Crystal record: SrNi2Sb2 (P4/nmm)

The starting structure is a calculated one from the Open Quantum Materials Database.

Structure relaxed by r2SCAN in our DFT code. Also run on that structure: the hybrid HSE06 (our DFT code). Relaxed separately: PBEsol (our DFT code) and the machine-learned potential PET-OMat-S.

Computing times, on virtual CPUs of a shared AMD EPYC server
Method | k-points | One run
r2SCAN (our DFT code) | 8×8×3 | 70 s on 1 CPU
r2SCAN (VASP) | 8×8×3 | not given
PBEsol (our DFT code) | 8×8×3 | 43 s on 1 CPU
r2SCAN (our DFT code, second run) | 8×8×3 | 52 s on 1 CPU
MGGAC (VASP) | 8×8×3 | not given
HSE06 (our DFT code) | 8×8×3 | 48 s on 8 CPUs
PET-OMat-S | n/a | under 1 s on 1 CPU
PBEsol+DMFT (w2dynamics) | 8×8×4 | not given
One run is the wall time to compute the 10-atom cell from scratch, at fixed geometry with those k-points, plus any analysis of its bands, orbitals and charges, which differs between methods. DMFT's k-points and times are for primitive cells, which can have fewer atoms, and one run covers its bands and all the iterations of its loop.

The properties listed below are for a state with no moment on Ni. HSE06 tends to make a metal's bands too wide and its moments too large, so a GGA is often nearer to measurement. The density of states is a broadened average over interpolated bands, and can be 20% or more from the value at the Fermi level itself.

Property | r2SCAN | HSE06 | PBEsol | PET-OMat-S
Formation energy (eV/atom) | −0.571 | n/a | −0.564 | −0.532
Volume per atom (Å³) | 20.65 | n/a | 20.10 | 20.95
Bulk modulus (GPa) | n/a | n/a | n/a | 76
Density of states at E_F (states/eV per atom) | 0.60 | 0.46 | 0.62 | n/a

It has no band gap in r2SCAN. It has none in HSE06 either. Dynamical mean-field theory (PBEsol+DMFT in w2dynamics; U = 8.5 eV and J = 0.93 eV on Ni d; a static U of 2 eV on Sb p) describes the paramagnet at 600 K. Such results depend on U and J, and some true Mott insulators stay metals. The paramagnet is a Fermi liquid. It has a mass enhancement of 1.3 and no large unscreened d moment.

At 0 K, PET-OMat-S finds no imaginary vibration in a supercell of 40 atoms.

The crystal is tetragonal (P4/nmm). Its primitive cell in fractional coordinates:
a, b, c = 4.498, 4.498, 10.21 Å; α, β, γ = 90°, 90°, 90°
Ni 0 0 0
Ni 0.5 0.5 0
Ni 0.5 0 0.6225
Ni 0 0.5 0.3775
Sr 0.5 0 0.2411
Sr 0 0.5 0.7589
Sb 0 0 0.5
Sb 0.5 0.5 0.5
Sb 0.5 0 0.8756
Sb 0 0.5 0.1244